Relaxed structures from a DFT study of In on Al's site in Y3Al5O12 (Ia-3d)

They can include metastable forms and reference structures, such as a clean host or a free molecule. Learned potentials proposed many of the starting structures, and made any amorphous part.

A periodic cell (Al19InO48Y12), relaxed in r2SCAN:
80
Lattice="6.0052 6.0052 -6.0052 6.0052 6.0052 6.0052 6.0052 -6.0052 -6.0052" pbc="T T T"
O 11.638 0.724 -10.058
Al 10.494 0.009 -8.937
O 13.242 2.416 -8.628
O 9.345 1.217 -8.367
Al 12.01 2.998 -7.512
O 8.414 3.392 -7.211
O 7.784 -0.39 -6.613
O 6.73 -4.049 -6.38
O 11.406 1.777 -6.398
O 12.611 4.21 -6.373
Al 9.004 -1.506 -6.01
Al 6.007 0.001 -6.007
Y 8.993 1.501 -6.013
Al 9.082 4.488 -5.998
Y 14.961 4.489 -6.034
O 6.638 1.757 -5.64
O 10.216 -0.367 -5.409
O 13.768 6.374 -5.375
O 7.962 5.633 -5.284
O 8.423 -2.621 -4.778
O 14.412 2.634 -4.79
O 9.651 3.339 -4.79
Y 6.031 -2.947 -4.487
Al 5.998 2.929 -4.489
Y 12.005 2.986 -4.51
O 12.379 0.632 -4.251
O 6.376 -0.598 -4.213
O 11.622 5.401 -4.23
O 8.641 1.217 -3.607
O 15.402 4.801 -3.599
O 9.39 7.235 -3.59
O 7.211 3.597 -3.393
O 13.228 8.406 -3.373
O 4.789 2.36 -3.34
Y 10.495 -0.026 -3.057
Al 3.004 -3.002 -3.004
Y 4.511 0.004 -2.988
Al 7.512 0.003 -2.999
Al 3.004 3.003 -3.004
Al 9.008 3.003 -3.005
Y 7.52 6.032 -2.952
Al 10.506 6.003 -3.01
Y 13.513 6 -3.021
O 13.228 3.645 -2.67
O 4.789 -2.401 -2.634
O 10.808 2.409 -2.617
O 8.629 -1.229 -2.418
O 2.616 1.204 -2.411
O 9.377 4.789 -2.402
O 6.398 0.606 -1.778
O 5.639 5.373 -1.758
O 11.644 6.602 -1.797
Y 6.012 3.018 -1.504
Al 12.02 3.076 -1.521
Y 11.986 8.955 -1.517
O 8.367 2.668 -1.219
O 3.605 3.371 -1.219
O 9.595 8.626 -1.232
O 10.057 0.374 -0.724
O 4.251 -0.367 -0.633
O 7.803 6.371 -0.6
O 11.381 4.25 -0.369
In 0.001 0 -0.001
Al 6.007 0.001 -0.002
Y 3.059 1.516 0.024
Al 8.936 1.519 -0.01
Y 9.027 4.502 0.006
Al 6.006 6.006 -0.002
Al 9.014 7.512 0.001
O 5.409 1.796 0.365
O 6.612 4.228 0.388
O 11.289 10.055 0.372
O 10.234 6.395 0.603
O 9.603 2.614 1.204
Al 6.01 3.008 1.505
O 8.674 4.789 2.36
O 4.777 3.589 2.62
Al 7.523 5.997 2.928
Al 3.004 3.003 3.001
O 6.379 5.282 4.049

A periodic cell (Al19InO48Y12, charge +2), relaxed in r2SCAN:
80
Lattice="6.0052 6.0052 -6.0052 6.0052 6.0052 6.0052 6.0052 -6.0052 -6.0052" pbc="T T T"
O 11.501 -0.393 -10.32
Al 10.384 -0.235 -8.855
O 13.158 2.299 -8.714
O 9.443 1.179 -8.447
Al 12.006 2.966 -7.525
O 8.459 3.377 -7.245
O 7.767 -0.309 -6.6
O 11.39 1.781 -6.391
O 12.607 4.199 -6.388
O 6.718 -3.899 -6.289
Al 8.975 -1.468 -6.014
Y 9.04 1.524 -6.016
Al 9.092 4.5 -6.021
Y 14.856 4.502 -6.014
O 6.554 1.906 -5.668
O 10.22 -0.362 -5.436
O 7.932 5.663 -5.358
O 13.779 6.4 -5.382
O 5.282 4.376 -5.174
O 8.432 -2.567 -4.752
O 14.372 2.611 -4.784
O 9.638 3.363 -4.784
Y 6.099 -2.678 -4.487
Y 11.989 2.982 -4.499
Al 6.031 2.908 -4.358
O 12.363 0.624 -4.267
O 6.372 -0.475 -4.227
O 11.626 5.412 -4.234
O 8.648 1.215 -3.624
O 15.227 4.715 -3.562
O 9.371 7.235 -3.578
O 13.266 8.413 -3.39
O 4.768 2.373 -3.284
O 7.257 3.57 -3.321
Y 10.467 -0.073 -3.126
Al 3.08 -3.018 -3.034
Y 4.492 0.041 -2.956
Al 7.512 0.038 -2.976
Al 9.038 2.98 -2.98
Al 14.93 2.964 -2.975
Y 7.563 5.923 -2.975
Al 10.513 6.019 -3.015
Y 13.479 6.02 -3.03
Al 9.01 9 -2.996
O 13.171 3.641 -2.651
O 4.826 -2.348 -2.639
O 10.799 2.378 -2.584
O 8.571 -1.255 -2.42
O 2.554 1.182 -2.378
O 9.4 4.79 -2.408
O 6.4 0.632 -1.761
O 5.668 5.392 -1.758
O 11.635 6.669 -1.814
Y 12.062 8.961 -1.589
Al 11.966 3.144 -1.508
Y 6.039 2.993 -1.441
O 8.406 2.663 -1.186
O 3.578 3.395 -1.208
O 9.654 8.705 -1.175
O 10.089 0.314 -0.732
O 4.257 -0.341 -0.626
O 7.818 6.383 -0.63
O 11.363 4.348 -0.385
In 12.122 0.185 -0.288
Al 6.006 0.005 -0.001
Al 8.999 1.508 -0.005
Y 9.036 4.524 0.006
Al 6.023 6.024 -0.015
Al 11.974 6.103 -0.022
Al 9.013 7.529 -0.002
Y 3.106 1.554 0.066
O 5.407 1.798 0.388
O 6.626 4.24 0.391
O 10.228 6.435 0.617
O 9.75 2.568 1.201
Al 6.027 3.018 1.497
O 8.708 4.772 2.322
O 4.778 3.569 2.612
Al 7.537 5.97 2.852
O 6.392 5.204 3.966

A periodic cell (Al19InO48Y12), relaxed in r2SCAN:
80
Lattice="6.0052 6.0052 -6.0052 6.0052 6.0052 6.0052 6.0052 -6.0052 -6.0052" pbc="T T T"
O 11.624 0.592 -10.229
Al 10.511 -0.003 -9.002
O 13.182 2.414 -8.647
O 9.397 1.223 -8.407
Al 11.984 3.001 -7.511
O 8.415 3.365 -7.212
O 7.84 -0.359 -6.585
O 6.601 -4.217 -6.364
O 11.387 1.796 -6.364
O 12.652 4.199 -6.421
Al 9.038 -1.495 -5.998
Al 6.051 0.015 -5.965
Al 12.006 0.002 -5.994
Y 9.016 1.51 -5.98
Al 9.004 4.503 -5.996
Y 15.021 4.489 -6.02
O 6.646 1.8 -5.578
O 10.242 -0.365 -5.376
O 7.77 5.615 -5.409
O 13.845 6.357 -5.414
O 8.37 -2.584 -4.8
O 14.42 2.634 -4.787
O 9.599 3.405 -4.748
Y 6 -2.986 -4.506
Al 5.978 2.998 -4.488
Y 12.046 2.983 -4.511
O 11.845 5.277 -4.305
O 6.37 -0.605 -4.204
O 12.386 0.602 -4.208
O 9.175 7.309 -3.722
O 8.646 1.203 -3.599
O 15.402 4.776 -3.592
O 4.774 2.375 -3.359
O 7.177 3.585 -3.352
O 13.251 8.414 -3.385
Al 3.01 -3.001 -3.002
Al 8.965 -2.972 -3.015
Y 4.497 -0.003 -2.997
Al 7.508 -0.003 -2.997
Y 10.52 -0.003 -2.997
Al 3.01 2.994 -2.991
Al 8.965 2.965 -2.979
Y 7.445 6.002 -2.996
In 10.511 6.002 -2.998
Y 13.577 6.003 -2.997
O 4.773 -2.382 -2.634
O 10.794 2.417 -2.63
O 13.25 3.59 -2.61
O 8.647 -1.21 -2.396
O 2.63 1.208 -2.391
O 9.177 4.695 -2.273
O 6.37 0.599 -1.79
O 5.618 5.406 -1.77
O 11.845 6.726 -1.69
Y 6.002 2.98 -1.485
Al 12.017 3.003 -1.498
Y 12.047 9.021 -1.486
O 8.371 2.577 -1.194
O 3.629 3.363 -1.198
O 9.599 8.599 -1.246
O 4.223 -0.371 -0.576
O 10.243 0.359 -0.618
O 7.77 6.389 -0.585
O 11.422 4.251 -0.398
Al 6.051 -0.021 -0.029
Y 2.97 1.506 -0.01
Al 9.038 1.488 0.005
Y 8.974 4.49 0.021
Al 9.003 7.501 0.002
Al 12.006 12.001 0.001
O 5.417 1.748 0.41
O 6.6 4.212 0.371
O 11.387 10.208 0.37
O 10.227 6.37 0.588
O 9.635 2.636 1.21
Al 6.013 2.996 1.509
O 8.636 4.791 2.403
O 4.789 3.581 2.64
Al 7.508 6.002 3.009
O 6.38 5.397 4.22

A periodic cell (Al19InO48Y12, charge +2), relaxed in r2SCAN:
80
Lattice="6.0052 6.0052 -6.0052 6.0052 6.0052 6.0052 6.0052 -6.0052 -6.0052" pbc="T T T"
O 11.642 0.625 -10.221
Al 10.516 0.016 -9.009
Al 9.035 3.024 -8.982
O 13.29 2.386 -8.667
O 9.378 1.225 -8.399
Al 12.03 3.005 -7.518
O 8.424 3.378 -7.2
O 7.86 -0.401 -6.478
O 6.625 -4.195 -6.382
O 11.399 1.778 -6.411
O 12.551 4.233 -6.326
Al 11.997 0.009 -6.007
Y 9.015 1.5 -5.991
Al 9.017 4.521 -5.966
Y 15.016 4.496 -5.977
Al 9.071 -1.53 -5.945
Al 6.157 0.067 -5.891
O 6.674 1.818 -5.533
O 10.262 -0.37 -5.356
O 7.776 5.661 -5.385
O 13.748 6.332 -5.382
O 14.413 2.638 -4.809
O 8.524 -2.749 -4.733
O 9.622 3.397 -4.735
Y 5.997 -3.007 -4.534
Y 11.992 2.895 -4.539
Al 5.955 3.019 -4.501
O 11.348 5.732 -4.282
O 6.384 -0.652 -4.202
O 12.372 0.639 -4.202
O 10.04 6.524 -4.052
O 8.649 1.198 -3.611
O 15.391 4.819 -3.629
O 4.742 2.391 -3.391
O 7.164 3.595 -3.389
O 13.254 8.452 -3.427
Y 13.589 6.127 -3.075
Y 4.482 0.021 -3.04
Al 7.489 0.034 -3.004
Y 10.521 0.029 -2.974
Al 8.905 2.92 -2.976
Al 15.005 3.044 -3.033
Y 7.47 5.957 -3.023
Al 8.984 -2.801 -2.929
O 4.824 -2.415 -2.663
O 13.141 3.73 -2.733
O 10.771 2.44 -2.615
O 2.588 1.27 -2.419
O 8.613 -1.146 -2.334
O 9 4.605 -2.174
In 10.663 5.536 -2.243
O 6.332 0.615 -1.838
O 5.648 5.408 -1.807
O 12.001 6.79 -1.648
Y 5.974 3.042 -1.53
Al 12.059 2.977 -1.536
Y 12.092 9.059 -1.49
O 9.593 8.572 -1.287
O 8.291 2.517 -1.171
O 3.563 3.4 -1.245
O 4.191 -0.373 -0.699
O 10.218 0.365 -0.581
O 7.757 6.397 -0.581
O 11.423 4.289 -0.516
Al 5.97 0.059 -0.116
Y 3.016 1.474 -0.117
Al 12.002 0.008 0.007
Al 8.988 1.467 0.027
Al 8.999 7.495 -0.008
Y 8.807 4.441 0.127
O 5.405 1.843 0.267
O 6.561 4.241 0.39
O 11.377 10.224 0.353
O 10.245 6.336 0.497
O 9.629 2.622 1.217
Al 5.96 2.989 1.494
O 8.637 4.811 2.428
O 4.772 3.59 2.67
Al 7.497 6.025 3.015
O 6.374 5.427 4.227

A periodic cell (Al19InO48Y12, charge -2), relaxed in r2SCAN:
80
Lattice="6.0052 6.0052 -6.0052 6.0052 6.0052 6.0052 6.0052 -6.0052 -6.0052" pbc="T T T"
O 11.622 0.572 -10.246
Al 10.511 0.002 -9.01
O 13.133 2.469 -8.604
O 9.406 1.239 -8.436
Al 11.931 3.024 -7.509
O 8.427 3.365 -7.231
O 7.901 -0.366 -6.564
O 12.664 4.216 -6.495
O 6.587 -4.225 -6.385
O 11.372 1.811 -6.361
Al 9.095 -1.476 -6.006
Y 8.998 1.512 -6
Al 9.013 4.496 -6
Y 14.984 4.507 -6.021
Al 12.071 5.972 -6.03
Al 6.104 0.024 -5.934
O 6.699 1.821 -5.48
O 7.739 5.562 -5.473
O 10.276 -0.339 -5.372
O 13.863 6.397 -5.448
O 8.335 -2.458 -4.814
O 14.433 2.638 -4.799
O 9.602 3.387 -4.764
Y 6.049 -3.019 -4.503
Al 5.974 3.027 -4.479
Y 12.055 3.004 -4.509
O 12.016 5.15 -4.362
O 6.371 -0.592 -4.184
O 12.396 0.603 -4.217
O 8.806 7.416 -3.904
O 8.665 1.22 -3.59
O 15.405 4.778 -3.592
O 4.774 2.393 -3.355
O 7.173 3.607 -3.354
O 13.267 8.454 -3.416
In 10.545 6.232 -3.094
Al 8.907 -2.951 -3.048
Y 4.501 0.003 -3.007
Al 7.518 0.021 -2.999
Y 10.522 -0.002 -3.016
Al 3.015 3.002 -2.995
Al 8.987 3.005 -2.981
Y 7.484 5.982 -3.002
Y 13.525 6.009 -2.99
O 4.75 -2.366 -2.657
O 10.806 2.424 -2.626
O 13.281 3.563 -2.58
O 8.649 -1.183 -2.395
O 2.633 1.204 -2.42
O 9.168 4.699 -2.259
O 6.37 0.612 -1.802
O 5.61 5.421 -1.767
O 12.055 6.784 -1.556
Y 6.023 2.99 -1.486
Al 12.019 3.027 -1.496
Y 12.033 8.96 -1.503
O 9.569 8.637 -1.265
O 8.381 2.566 -1.209
O 3.656 3.368 -1.199
O 4.227 -0.381 -0.593
O 10.253 0.354 -0.634
O 7.767 6.4 -0.572
O 11.454 4.255 -0.365
Y 2.94 1.514 -0.028
Al 9.065 1.5 -0.014
Y 9.017 4.51 -0.037
Al 6.015 6.012 0.01
Al 9.015 7.511 -0.025
Al 12.007 11.983 -0.018
O 5.411 1.751 0.34
O 11.361 10.191 0.347
O 6.588 4.198 0.371
O 10.246 6.4 0.586
O 9.66 2.649 1.181
Al 5.978 2.954 1.505
O 8.647 4.804 2.383
O 4.755 3.604 2.611
Al 9.01 3.015 2.972
Al 7.51 5.995 2.991
O 6.375 5.392 4.193

A periodic cell (Al19InO48Y12, charge -1, atomic moments summing to 0.7 μB), relaxed in r2SCAN:
80
Lattice="6.0052 6.0052 -6.0052 6.0052 6.0052 6.0052 6.0052 -6.0052 -6.0052" pbc="T T T"
O 11.623 0.582 -10.232
Al 10.51 -0.004 -9.002
O 13.164 2.425 -8.638
O 9.401 1.229 -8.416
Al 11.967 3.001 -7.513
O 8.422 3.364 -7.213
O 7.856 -0.366 -6.577
O 12.664 4.197 -6.459
O 6.594 -4.22 -6.368
O 11.374 1.804 -6.358
Al 9.054 -1.489 -5.999
Al 6.062 0.021 -5.964
Al 12.008 0.009 -5.991
Y 8.998 1.504 -5.986
Al 9.009 4.499 -5.987
Y 15.005 4.494 -6.013
O 6.658 1.802 -5.539
O 10.252 -0.357 -5.372
O 7.759 5.596 -5.426
O 13.861 6.365 -5.424
O 8.357 -2.543 -4.803
O 14.426 2.635 -4.785
O 9.593 3.384 -4.749
Y 6.017 -2.992 -4.511
Al 5.964 2.999 -4.485
Y 12.048 3.005 -4.503
O 11.931 5.231 -4.341
O 6.367 -0.601 -4.199
O 12.384 0.603 -4.203
O 9.089 7.345 -3.768
O 8.65 1.2 -3.596
O 15.405 4.77 -3.584
O 4.766 2.374 -3.352
O 7.161 3.575 -3.36
O 13.262 8.43 -3.4
Al 8.952 -2.972 -3.023
Y 4.496 -0.003 -2.997
Al 7.51 -0.003 -2.997
Y 10.519 -0.004 -2.996
Al 3.009 2.991 -2.983
Al 8.954 2.966 -2.971
Y 7.473 6.001 -2.996
In 10.51 6.003 -3.002
Y 13.554 6.001 -2.995
O 4.766 -2.38 -2.642
O 10.79 2.415 -2.623
O 13.263 3.573 -2.593
O 8.649 -1.207 -2.398
O 2.631 1.204 -2.391
O 9.097 4.661 -2.228
O 6.368 0.595 -1.794
O 5.617 5.416 -1.766
O 11.926 6.767 -1.653
Y 6.017 2.986 -1.485
Al 12.012 3.013 -1.496
Y 12.048 8.998 -1.488
O 8.358 2.54 -1.191
O 3.642 3.36 -1.189
O 9.592 8.619 -1.246
O 4.225 -0.379 -0.579
O 10.252 0.35 -0.621
O 7.759 6.407 -0.568
O 11.429 4.251 -0.381
Al 6.063 -0.029 -0.029
Y 2.966 1.506 0.01
Al 9.054 1.483 0.004
Y 8.975 4.494 0.001
Al 9.008 7.506 -0.007
Al 12.009 11.994 -0.002
O 5.423 1.748 0.392
O 6.595 4.212 0.374
O 11.375 10.2 0.365
O 10.23 6.378 0.591
O 9.646 2.639 1.2
Al 6.007 2.985 1.508
O 8.636 4.795 2.403
O 4.784 3.582 2.635
Al 9.014 3.008 2.995
Al 7.508 6.002 3.009
O 6.379 5.395 4.215

A periodic cell (Al39InO96Y24), relaxed in r2SCAN:
160
Lattice="0 0 -12.0104 0 12.0104 0 12.0104 0 0" pbc="T T T"
Y 3.061 1.52 -11.975
Y 9.01 4.513 -12.006
Al 3.076 10.494 -12.003
O 5.403 1.796 -11.637
O 6.606 4.223 -11.638
O 0.631 7.76 -11.645
O 11.284 10.052 -11.641
O 7.759 0.366 -11.38
O 4.22 5.641 -11.409
O 10.226 6.392 -11.399
O 1.958 11.641 -11.284
O 9.599 2.62 -10.806
O 2.436 3.395 -10.767
O 8.402 8.64 -10.793
O 3.642 9.346 -10.793
Al 6.007 3.014 -10.504
Y 0.035 3.062 -10.492
Al 12.003 8.935 -10.494
Y 6.004 8.995 -10.503
O 0.373 5.403 -10.214
O 6.375 6.612 -10.221
O 5.618 11.398 -10.226
O 11.641 0.727 -10.052
O 3.395 1.243 -9.575
O 8.639 4.789 -9.614
O 2.633 7.22 -9.609
O 9.39 10.806 -9.6
O 7.22 2.401 -9.378
O 4.804 3.627 -9.366
O 1.205 9.6 -9.39
O 10.793 8.37 -9.345
Al 4.505 -0.001 -9.001
Al 3.023 3.023 -8.988
Al 9.006 3 -9.01
Al 1.507 6.007 -8.996
Y 4.506 6.011 -9.002
Al 7.506 6.003 -9.007
Y 10.503 6.007 -8.994
Al 3.001 9.006 -9.01
Al 9.011 9.01 -9.006
Y 7.497 12.005 -9.011
Y 1.52 0.035 -8.949
Al 10.494 0.008 -8.935
O 1.243 2.436 -8.616
O 10.793 3.609 -8.64
O 4.791 8.401 -8.631
O 7.222 9.615 -8.639
O 9.345 1.217 -8.369
O 2.644 4.804 -8.384
O 8.631 7.219 -8.4
O 3.37 10.793 -8.402
O 5.641 0.601 -7.79
O 6.376 5.402 -7.79
O 0.372 6.606 -7.787
O 11.645 11.38 -7.76
Al -0.001 3.01 -7.505
Y 6.011 3.008 -7.504
Y 0.005 9.011 -7.497
Al 6.008 9.008 -7.506
O 3.627 2.644 -7.207
O 8.4 3.379 -7.219
O 2.396 8.639 -7.221
O 9.61 9.378 -7.22
O 1.796 0.374 -6.607
O 10.221 5.635 -6.611
O 4.22 6.377 -6.608
O 7.787 11.638 -6.606
O 11.398 1.784 -6.392
O 0.601 4.22 -6.369
O 6.608 7.791 -6.377
O 5.399 10.222 -6.375
Al 0 0 -6.005
Al 6.005 0 -6.005
Al 3.014 1.507 -6.003
Y 8.995 1.507 -6.006
Y 3.008 4.506 -6
Al 9.007 4.505 -6.002
Al 0 6.005 -6.005
Al 6.005 6.005 -6.005
Al 3.003 7.506 -6.008
Y 9.002 7.505 -6.011
Y 3.015 10.503 -6.004
Al 8.996 10.504 -6.007
O 6.611 1.789 -5.635
O 5.402 4.22 -5.634
O 11.409 7.79 -5.641
O 0.612 10.227 -5.618
O 4.223 0.372 -5.404
O 7.79 5.634 -5.402
O 1.789 6.375 -5.399
O 10.214 11.637 -5.403
O 2.401 2.633 -4.79
O 9.615 3.372 -4.789
O 3.61 8.632 -4.791
O 8.383 9.367 -4.804
Al 6.002 3.003 -4.505
Y 12.005 3 -4.513
Al 0 9.001 -4.505
Y 5.999 9.002 -4.506
O 0.366 0.631 -4.25
O 11.638 5.404 -4.223
O 5.634 6.609 -4.22
O 6.369 11.41 -4.22
O 8.64 1.217 -3.609
O 3.379 4.791 -3.61
O 9.366 7.207 -3.627
O 2.665 10.793 -3.641
O 4.788 2.396 -3.371
O 7.219 3.61 -3.379
O 1.217 8.402 -3.371
O 10.767 9.574 -3.395
Al 1.516 12.003 -3.076
Y 10.491 11.976 -3.061
Y 4.513 0.006 -2.999
Al 7.505 0.001 -3.01
Al 3 3.001 -3.004
Al 9.009 3.004 -3
Y 1.506 6.004 -3.016
Al 4.504 6.008 -3.003
Y 7.504 6 -3.009
Al 10.503 6.004 -3.014
Al 3.004 9.011 -3.001
Al 8.988 8.988 -3.022
O 1.217 3.641 -2.665
O 10.805 2.411 -2.62
O 7.206 8.384 -2.644
O 4.79 9.61 -2.632
O 2.62 1.205 -2.41
O 9.377 4.791 -2.401
O 3.371 7.221 -2.396
O 8.615 10.768 -2.436
O 0.369 11.284 -1.959
O 6.392 0.612 -1.784
O 5.635 5.399 -1.789
O 11.637 6.608 -1.796
Y 6.006 3.016 -1.507
Al 0.007 3.076 -1.516
Y 11.976 8.949 -1.519
Al 6.003 8.997 -1.507
O 8.369 2.665 -1.217
O 3.609 3.371 -1.217
O 9.574 8.616 -1.243
O 2.41 9.39 -1.205
O 10.052 0.37 -0.726
O 1.784 5.619 -0.612
O 7.79 6.369 -0.601
O 4.251 11.645 -0.63
O 0.726 1.958 -0.369
O 11.379 4.251 -0.366
O 5.404 7.787 -0.372
O 6.607 10.214 -0.373
In 0 0 0
Al 6.005 0 0
Al 8.934 1.517 -0.007
Al 3.01 4.506 -0.001
Al 0 6.005 0
Al 6.005 6.005 0
Y 3 7.498 -0.005
Al 9 7.505 0.001
Y 8.949 10.491 -0.035

A periodic cell (Al19InO48Y12), relaxed in HSE06:
80
Lattice="6.0052 6.0052 -6.0052 6.0052 6.0052 6.0052 6.0052 -6.0052 -6.0052" pbc="T T T"
O 11.643 0.719 -10.06
Al 10.497 0.01 -8.938
O 13.238 2.418 -8.632
O 9.342 1.214 -8.369
Al 12.009 2.998 -7.512
O 8.416 3.388 -7.207
O 7.787 -0.386 -6.613
O 6.725 -4.052 -6.375
O 11.407 1.781 -6.393
O 12.611 4.206 -6.37
Al 9.004 -1.506 -6.01
Al 6.007 0 -6.007
Y 8.992 1.499 -6.014
Al 9.081 4.49 -5.997
Y 14.96 4.489 -6.036
O 6.638 1.759 -5.644
O 10.213 -0.363 -5.409
O 13.77 6.369 -5.376
O 7.959 5.637 -5.289
O 8.425 -2.625 -4.781
O 14.413 2.638 -4.793
O 9.65 3.336 -4.794
Y 6.035 -2.948 -4.49
Al 5.997 2.931 -4.492
Y 12.004 2.986 -4.508
O 6.371 -0.598 -4.209
O 12.375 0.631 -4.248
O 11.625 5.401 -4.226
O 8.644 1.214 -3.607
O 15.4 4.805 -3.597
O 9.387 7.232 -3.589
O 7.207 3.596 -3.39
O 13.225 8.406 -3.369
O 4.793 2.362 -3.337
Y 10.495 -0.029 -3.058
Al 3.004 -3.002 -3.004
Y 4.509 0.007 -2.988
Al 7.512 0.003 -2.999
Al 3.004 3.003 -3.004
Al 9.009 3.003 -3.004
Y 7.522 6.035 -2.951
Al 10.506 6.003 -3.009
Y 13.512 5.998 -3.021
O 13.225 3.644 -2.672
O 4.793 -2.4 -2.639
O 10.811 2.41 -2.619
O 8.632 -1.226 -2.42
O 2.618 1.201 -2.412
O 9.374 4.792 -2.402
O 6.394 0.605 -1.782
O 5.644 5.374 -1.761
O 11.648 6.603 -1.801
Y 6.014 3.02 -1.501
Al 12.021 3.075 -1.517
Y 11.983 8.955 -1.518
O 8.369 2.67 -1.215
O 3.606 3.368 -1.215
O 9.593 8.63 -1.228
O 10.059 0.369 -0.719
O 4.248 -0.363 -0.633
O 7.806 6.368 -0.6
O 11.381 4.246 -0.364
In 0.001 0 -0.001
Al 6.007 0 -0.002
Y 3.058 1.516 0.027
Al 8.937 1.516 -0.011
Y 9.027 4.506 0.006
Al 6.007 6.005 -0.002
Al 9.014 7.511 0.001
O 5.408 1.8 0.361
O 6.612 4.224 0.384
O 11.294 10.058 0.367
O 10.231 6.392 0.604
O 9.602 2.618 1.199
Al 6.009 3.008 1.504
O 8.676 4.792 2.361
O 4.78 3.587 2.623
Al 7.521 5.996 2.929
Al 3.004 3.003 3.001
O 6.374 5.288 4.051

A periodic cell (Al19InO48Y12, charge +1, net moment 1 μB), relaxed in HSE06:
80
Lattice="6.0052 6.0052 -6.0052 6.0052 6.0052 6.0052 6.0052 -6.0052 -6.0052" pbc="T T T"
O 11.624 0.726 -10.045
Al 9.011 -2.997 -9.005
Al 10.48 0.037 -8.91
O 13.225 2.42 -8.628
O 9.318 1.269 -8.329
Al 11.995 2.991 -7.504
O 8.334 3.572 -7.262
O 7.788 -0.392 -6.615
O 6.706 -4.08 -6.387
O 11.408 1.769 -6.37
O 12.602 4.206 -6.371
Al 8.996 -1.515 -6.011
Al 6.011 -0.016 -6.004
Y 9.001 1.451 -5.98
Y 14.949 4.486 -6.031
In 6.007 5.982 -5.969
Al 9.101 4.564 -5.936
O 6.664 1.759 -5.655
O 10.196 -0.364 -5.394
O 13.783 6.367 -5.388
O 7.958 5.668 -5.244
O 8.41 -2.627 -4.782
O 14.405 2.641 -4.788
O 9.627 3.319 -4.841
Y 6.029 -2.958 -4.493
Al 6.002 2.925 -4.495
Y 12.018 2.987 -4.505
O 6.372 -0.606 -4.209
O 12.362 0.596 -4.198
O 11.621 5.393 -4.232
O 8.658 1.193 -3.61
O 15.392 4.829 -3.579
O 9.392 7.245 -3.58
O 7.208 3.589 -3.394
O 13.217 8.414 -3.357
O 4.793 2.366 -3.343
Al 8.989 -2.998 -3.009
Y 4.523 0.018 -2.993
Al 7.508 -0.007 -2.997
Y 10.484 -0.028 -3.044
Al 8.995 3.002 -3.006
Al 10.498 5.997 -3.02
Y 13.504 5.998 -3.024
Y 7.51 6.054 -2.93
O 13.225 3.641 -2.668
O 4.762 -2.418 -2.625
O 10.8 2.416 -2.639
O 8.628 -1.229 -2.413
O 2.631 1.196 -2.419
O 9.363 4.79 -2.421
O 6.396 0.61 -1.784
O 11.639 6.583 -1.801
O 5.63 5.386 -1.747
Y 6.01 3.022 -1.502
Al 12.016 3.064 -1.523
Y 11.875 8.871 -1.518
O 8.372 2.662 -1.23
O 3.606 3.367 -1.214
O 9.574 8.621 -1.23
O 10.091 0.351 -0.749
O 4.252 -0.34 -0.627
O 7.802 6.365 -0.583
O 11.382 4.237 -0.367
Al 6.013 0.01 -0.004
Y 3.06 1.535 0.025
Al 8.949 1.501 -0.044
Y 9.041 4.505 -0.025
Al 6.009 5.993 0.01
Al 9.008 7.507 0.014
O 5.412 1.805 0.369
O 6.612 4.227 0.383
O 11.283 10.039 0.355
O 10.245 6.403 0.595
O 9.61 2.598 1.169
Al 6.007 3.021 1.506
O 8.709 4.786 2.306
O 4.772 3.614 2.628
Al 9.01 3.003 2.9
Al 7.572 5.979 2.909
O 6.562 5.149 4.115

A periodic cell (Al19InO48Y12, charge +2), relaxed in HSE06:
80
Lattice="6.0052 6.0052 -6.0052 6.0052 6.0052 6.0052 6.0052 -6.0052 -6.0052" pbc="T T T"
O 11.495 -0.404 -10.326
Al 10.387 -0.239 -8.849
O 13.152 2.299 -8.718
O 9.44 1.172 -8.447
Al 12.005 2.964 -7.525
O 8.461 3.37 -7.243
O 7.771 -0.303 -6.599
O 11.39 1.782 -6.385
O 12.609 4.194 -6.385
O 6.708 -3.894 -6.285
Al 8.976 -1.467 -6.014
Y 9.042 1.521 -6.018
Al 9.092 4.5 -6.022
Y 14.85 4.506 -6.019
O 6.546 1.916 -5.675
O 10.218 -0.359 -5.433
O 7.934 5.668 -5.364
O 13.783 6.395 -5.383
O 5.284 4.397 -5.143
O 8.43 -2.57 -4.754
O 14.374 2.618 -4.79
O 9.637 3.357 -4.791
Y 6.106 -2.675 -4.489
Y 11.992 2.984 -4.5
Al 6.032 2.91 -4.357
O 12.36 0.621 -4.263
O 6.368 -0.476 -4.223
O 11.629 5.412 -4.231
O 8.651 1.212 -3.625
O 9.367 7.232 -3.579
O 15.225 4.717 -3.55
O 13.264 8.41 -3.388
O 4.777 2.369 -3.279
O 7.255 3.57 -3.315
Y 10.464 -0.076 -3.129
Al 3.083 -3.019 -3.038
Y 4.495 0.042 -2.955
Al 7.512 0.039 -2.976
Al 9.039 2.98 -2.98
Al 14.929 2.965 -2.974
Y 7.564 5.926 -2.973
Al 10.512 6.02 -3.016
Y 13.477 6.019 -3.032
Al 9.01 8.999 -2.996
O 13.167 3.639 -2.654
O 4.831 -2.35 -2.645
O 10.802 2.383 -2.594
O 8.575 -1.251 -2.421
O 2.562 1.18 -2.385
O 9.394 4.796 -2.409
O 6.396 0.63 -1.763
O 5.675 5.389 -1.761
O 11.64 6.671 -1.819
Y 12.065 8.954 -1.603
Al 11.963 3.145 -1.51
Y 6.043 2.989 -1.439
O 8.407 2.665 -1.184
O 3.579 3.39 -1.202
O 9.651 8.712 -1.173
O 10.086 0.309 -0.731
O 4.254 -0.337 -0.625
O 7.821 6.377 -0.631
O 11.364 4.348 -0.382
In 12.121 0.188 -0.286
Al 6.005 0.004 0.001
Al 9 1.507 -0.005
Y 9.038 4.522 0.008
Al 6.024 6.02 -0.012
Al 11.973 6.105 -0.024
Al 9.013 7.529 -0.004
Y 3.108 1.556 0.073
O 5.405 1.802 0.385
O 6.626 4.233 0.388
O 10.225 6.431 0.615
O 9.744 2.576 1.197
Al 6.027 3.015 1.499
O 8.713 4.776 2.322
O 4.782 3.571 2.615
Al 7.538 5.968 2.851
O 6.388 5.206 3.965
